RhCuGa2 (I-4m2)

RhCuGa2 was derived from CoCuAl2 (Imm2) by replacing Al by Ga, then replacing Co by Rh.

Method
r2SCAN: meta-GGA DFT (our DFT code), gave the structure
HSE06: hybrid DFT (our DFT code), relaxed for itself
PBEsol: plane-wave DFT (our DFT code), relaxed for itself
RPA@r2SCAN: random-phase approximation (VASP), at the r2SCAN geometry

Computing times, on virtual CPUs of a shared AMD EPYC server
Method | k-points | One run
r2SCAN (our DFT code) | 10×10×10 | 51 s on 1 CPU
PBEsol (our DFT code) | 10×10×10 | 37 s on 1 CPU
SCAN (VASP) | 10×10×10 | not given
SCAN+rVV10 (VASP) | 10×10×10 | not given
HSE06 (our DFT code) | 8×8×8 | 74 s on 2 CPUs
RPA@r2SCAN (VASP) | n/a | not given
One run is the wall time to compute the 4-atom cell from scratch, at fixed geometry with those k-points, plus any analysis of its bands, orbitals and charges, which differs between methods. The RPA's time for a cell covers about twenty starts of its program, on the primitive cell and several k-meshes, which count as one run.

The RPA's numerical error is about 5 meV per atom in a crystal with a clear gap and 15 in one without, or at times three times that, so it doesn't resolve smaller differences. HSE06 tends to make a metal's bands too wide and its moments too large, so a GGA is often nearer to measurement. The density of states is a broadened average over interpolated bands, and can be 20% or more from the value at the Fermi level itself.

Properties
Property | r2SCAN | HSE06 | PBEsol | RPA@r2SCAN
Formation energy (eV/atom) | −0.403 | −0.527 | −0.413 | −0.425
Volume per atom (Å³) | 13.44 | 13.56 | 13.30 | n/a
Bulk modulus (GPa) | n/a | 158 | 167 | n/a
Density of states at E_F (states/eV per atom) | 0.23 | 0.19 | 0.24 | n/a
Shear modulus (GPa) | n/a | 53 | 56 | n/a
Highest phonon at Γ (cm⁻¹) | 214 | 213 | 217 | n/a

It has no band gap in r2SCAN, and the states at the Fermi level are mainly Rh d and Ga p. It has none in HSE06 either. The machine-learned potential PET-OMat-S disagrees on the shear modulus, giving 37 GPa.

Stability
At 0 K, r2SCAN finds no imaginary vibration at the zone centre, though the machine-learned potential PET-OMat-S finds it unstable, with imaginary vibration in a supercell of 32 atoms (down to 83i cm⁻¹).

Structure
The crystal is tetragonal (I-4m2). Its primitive cell in extended XYZ format, in Å:
4
Lattice="-3.6165 0 0 0 3.6165 0 1.8083 -1.8083 -4.1093" pbc="T T T"
Ga -1.808 1.808 -0.015
Ga 0 1.808 -2.069
Rh 0 0 -0.015
Cu -1.808 0 -2.069